Relaxed structures: NbZrV2Si4

Hydrostatic pressure was applied to NbZrV2Si4. The atoms and the lattice relaxed at each pressure.

NbZrV2Si4 (Pmm2), at 4 GPa, relaxed in r2SCAN (VASP):
{"group": "Pmm2", "cell": {"a": 3.533, "b": 7.14, "c": 4.683}, "sites": [["Nb", "1d", 0.5, 0.5, 0.4765], ["Si", "2g", 0, 0.2451, 0.6155], ["Si", "2h", 0.5, 0.2676, 0.9809], ["V", "1b", 0, 0.5, 0.9963], ["V", "1c", 0.5, 0, 0.6155], ["Zr", "1a", 0, 0, 0.125]]}

NbZrV2Si4 (Pmm2), at 4 GPa, relaxed in PBEsol (VASP):
{"group": "Pmm2", "cell": {"a": 3.526, "b": 7.119, "c": 4.615}, "sites": [["Nb", "1d", 0.5, 0.5, 0.4784], ["Si", "2g", 0, 0.2453, 0.6098], ["Si", "2h", 0.5, 0.2666, 0.9877], ["V", "1b", 0, 0.5, 0.9979], ["V", "1c", 0.5, 0, 0.612], ["Zr", "1a", 0, 0, 0.1227]]}

NbZrV2Si4 (Pmm2), at 8 GPa, relaxed in r2SCAN (VASP):
{"group": "Pmm2", "cell": {"a": 3.518, "b": 7.088, "c": 4.63}, "sites": [["Nb", "1d", 0.5, 0.5, 0.4773], ["Si", "2g", 0, 0.2452, 0.6144], ["Si", "2h", 0.5, 0.2672, 0.9824], ["V", "1b", 0, 0.5, 0.9988], ["V", "1c", 0.5, 0, 0.6124], ["Zr", "1a", 0, 0, 0.124]]}

NbZrV2Si4 (Pmm2), at 8 GPa, relaxed in PBEsol (VASP):
{"group": "Pmm2", "cell": {"a": 3.512, "b": 7.071, "c": 4.561}, "sites": [["Nb", "1d", 0.5, 0.5, 0.4796], ["Si", "2g", 0, 0.2454, 0.6086], ["Si", "2h", 0.5, 0.2661, 0.9894], ["V", "1b", 0, 0.5, 0.0002], ["V", "1c", 0.5, 0, 0.6088], ["Zr", "1a", 0, 0, 0.1214]]}

NbZrV2Si4 (Pmm2), at 12 GPa, relaxed in r2SCAN (VASP):
{"group": "Pmm2", "cell": {"a": 3.505, "b": 7.039, "c": 4.582}, "sites": [["Nb", "1d", 0.5, 0.5, 0.4781], ["Si", "2g", 0, 0.2453, 0.6134], ["Si", "2h", 0.5, 0.2668, 0.9839], ["V", "1b", 0, 0.5, 0.0009], ["V", "1c", 0.5, 0, 0.6095], ["Zr", "1a", 0, 0, 0.1229]]}

NbZrV2Si4 (Pmm2), at 12 GPa, relaxed in PBEsol (VASP):
{"group": "Pmm2", "cell": {"a": 3.499, "b": 7.028, "c": 4.512}, "sites": [["Nb", "1d", 0.5, 0.5, 0.4809], ["Si", "2g", 0, 0.2455, 0.6074], ["Si", "2h", 0.5, 0.2657, 0.9911], ["V", "1b", 0, 0.5, 0.0026], ["V", "1c", 0.5, 0, 0.6056], ["Zr", "1a", 0, 0, 0.1199]]}
